Te3SeO8 (C2)

Te3SeO8 was modelled from TeO2 (P41212) by replacing 25% of the Te by Se in an ordered pattern.

Structure relaxed by r2SCAN in our DFT code. Also run on that structure: the hybrid HSE06 (VASP). Relaxed separately: PBEsol (our DFT code) and MS-B86bl (VASP).

Computing times, on virtual CPUs of a shared AMD EPYC server
Method | k-points | One run
r2SCAN (our DFT code) | 6×6×4 | 84 s on 1 CPU
PBEsol (our DFT code) | 6×6×4 | 51 s on 1 CPU
r2SCAN+D3(BJ)-ATM (our DFT code) | 6×6×4 | 53 s on 1 CPU
MS-B86bl (VASP) | 6×6×4 | not given
HSE06 (VASP) | 3×3×2 | not given
One run is the wall time to compute the 12-atom cell from scratch, at fixed geometry with those k-points, plus any analysis of its bands, orbitals and charges, which differs between methods.

Spin-orbit coupling is left out of the properties listed below, though the crystal holds Te. MS-B86bl is a meta-GGA “made simple”, meant for molecules on metals. MS-B86bl typically makes a semiconductor's gap 0.8 eV too narrow.

data_Te3SeO8
_symmetry_space_group_name_H-M 'C2'
_symmetry_Int_Tables_number 5
_cell_length_a 6.786
_cell_length_b 6.933
_cell_length_c 7.572
_cell_angle_alpha 90
_cell_angle_beta 90.73
_cell_angle_gamma 90
loop_
_atom_site_label
_atom_site_fract_x
_atom_site_fract_y
_atom_site_fract_z
O1 0.0453 0.1935 0.8237
O2 0.2049 0.4314 0.5769
O3 0.4256 0.2956 0.3162
O4 0.3024 0.0559 0.0517
Se1 0 0.0532 0
Te1 0.4701 0.0135 0.2457
Te2 0 0.9669 0.5

Te has 4 O at 1.87 to 2.28 Å; Se has 4 O at 1.68 to 2.08 Å.

Band gap (eV): r2SCAN gives 3.36, HSE06 gives 4.14, PBEsol gives 2.86, MS-B86bl gives 2.88
Formation energy (eV/atom): r2SCAN gives −0.953, PBEsol gives −0.976, MS-B86bl gives −0.805
Volume per atom (Å³): r2SCAN gives 14.84, PBEsol gives 14.40, MS-B86bl gives 16.05
Mean static permittivity: PBEsol gives 40.7
Bulk modulus (GPa): PBEsol gives 38
Harmonic-mean electron mass (m_e): r2SCAN gives 1.086, MS-B86bl gives 0.970
Harmonic-mean hole mass (m_e): r2SCAN gives 2.43, MS-B86bl gives 4.07

In r2SCAN the gap is nearly direct; the valence edge is mainly O p; the conduction edge is mainly Te p and Se p.

At 0 K, r2SCAN finds no imaginary vibration at the zone centre.